Relaxed structures: Cs6OTe2

In Cs6OTe2, every Cs atom was replaced by Li, Na or Rb. Each began in the structure of Cs6OTe2, and the atoms and the lattice relaxed within its symmetry.

Cs6OTe2 (P-3m1), relaxed in PBEsol+D4 (our DFT code):
{"group": "P-3m1", "cell": {"a": 8.007, "c": 6.416}, "sites": [["Cs", "6i", 0.1716, 0.3432, 0.232], ["O", "1a", 0, 0, 0], ["Te", "2d", "1/3", "2/3", 0.7529]]}

Cs6OTe2 (P-3m1), relaxed in vdW-DF3-opt2 (Quantum ESPRESSO):
{"group": "P-3m1", "cell": {"a": 8.092, "c": 6.472}, "sites": [["Cs", "6i", 0.1711, 0.3422, 0.2339], ["O", "1a", 0, 0, 0], ["Te", "2d", "1/3", "2/3", 0.7549]]}

Li6OTe2 (P-3m1), relaxed in PBEsol+D4 (our DFT code):
{"group": "P-3m1", "cell": {"a": 5.959, "c": 4.593}, "sites": [["Li", "6i", 0.1596, 0.3192, 0.2084], ["O", "1a", 0, 0, 0], ["Te", "2d", "1/3", "2/3", 0.7182]]}

Li6OTe2 (P-3m1), relaxed in vdW-DF3-opt2 (Quantum ESPRESSO):
{"group": "P-3m1", "cell": {"a": 6.031, "c": 4.642}, "sites": [["Li", "6i", 0.1593, 0.3186, 0.2074], ["O", "1a", 0, 0, 0], ["Te", "2d", "1/3", "2/3", 0.7188]]}

Li6OTe2 (P-3m1), relaxed in r2SCAN+D3(BJ)-ATM (our DFT code):
{"group": "P-3m1", "cell": {"a": 6.004, "c": 4.628}, "sites": [["Li", "6i", 0.1593, 0.3186, 0.206], ["O", "1a", 0, 0, 0], ["Te", "2d", "1/3", "2/3", 0.7198]]}

Na6OTe2 (P-3m1), relaxed in PBEsol+D4 (our DFT code):
{"group": "P-3m1", "cell": {"a": 6.756, "c": 5.157}, "sites": [["Na", "6i", 0.1668, 0.3336, 0.2214], ["O", "1a", 0, 0, 0], ["Te", "2d", "1/3", "2/3", 0.7209]]}

Na6OTe2 (P-3m1), relaxed in vdW-DF3-opt2 (Quantum ESPRESSO):
{"group": "P-3m1", "cell": {"a": 6.806, "c": 5.173}, "sites": [["Na", "6i", 0.1668, 0.3337, 0.2219], ["O", "1a", 0, 0, 0], ["Te", "2d", "1/3", "2/3", 0.7223]]}

Na6OTe2 (P-3m1), relaxed in r2SCAN+D3(BJ)-ATM (our DFT code):
{"group": "P-3m1", "cell": {"a": 6.759, "c": 5.152}, "sites": [["Na", "6i", 0.1668, 0.3336, 0.2204], ["O", "1a", 0, 0, 0], ["Te", "2d", "1/3", "2/3", 0.7219]]}

Rb6OTe2 (P-3m1), relaxed in PBEsol+D4 (our DFT code):
{"group": "P-3m1", "cell": {"a": 7.724, "c": 6.13}, "sites": [["O", "1a", 0, 0, 0], ["Rb", "6i", 0.1718, 0.3436, 0.2266], ["Te", "2d", "1/3", "2/3", 0.7395]]}

Rb6OTe2 (P-3m1), relaxed in vdW-DF3-opt2 (Quantum ESPRESSO):
{"group": "P-3m1", "cell": {"a": 7.799, "c": 6.171}, "sites": [["O", "1a", 0, 0, 0], ["Rb", "6i", 0.1719, 0.3437, 0.2281], ["Te", "2d", "1/3", "2/3", 0.7409]]}

Rb6OTe2 (P-3m1), held on the lattice of Cs6OTe2, relaxed in r2SCAN (our DFT code):
{"group": "P-3m1", "cell": {"a": 8.226, "c": 6.608}, "sites": [["O", "1a", 0, 0, 0], ["Rb", "6i", 0.1689, 0.3378, 0.2139], ["Te", "2d", "1/3", "2/3", 0.7452]]}

Rb6OTe2 (P-3m1), held on the lattice of Cs6OTe2, relaxed in PBEsol (VASP):
{"group": "P-3m1", "cell": {"a": 8.093, "c": 6.496}, "sites": [["O", "1a", 0, 0, 0], ["Rb", "6i", 0.1695, 0.3389, 0.216], ["Te", "2d", "1/3", "2/3", 0.7458]]}

Rb6OTe2 (P-3m1), held on the lattice of Cs6OTe2, relaxed in PBEsol+D4 (our DFT code):
{"group": "P-3m1", "cell": {"a": 8.007, "c": 6.416}, "sites": [["O", "1a", 0, 0, 0], ["Rb", "6i", 0.1699, 0.3398, 0.2182], ["Te", "2d", "1/3", "2/3", 0.743]]}

Rb6OTe2 (P-3m1), held on the lattice of Cs6OTe2, relaxed in vdW-DF3-opt2 (Quantum ESPRESSO):
{"group": "P-3m1", "cell": {"a": 8.092, "c": 6.472}, "sites": [["O", "1a", 0, 0, 0], ["Rb", "6i", 0.1701, 0.3401, 0.2194], ["Te", "2d", "1/3", "2/3", 0.7428]]}

Rb6OTe2 (P-3m1), held on the lattice of Cs6OTe2, relaxed in r2SCAN+D3(BJ)-ATM (our DFT code):
{"group": "P-3m1", "cell": {"a": 8.167, "c": 6.546}, "sites": [["O", "1a", 0, 0, 0], ["Rb", "6i", 0.1694, 0.3387, 0.2159], ["Te", "2d", "1/3", "2/3", 0.7426]]}
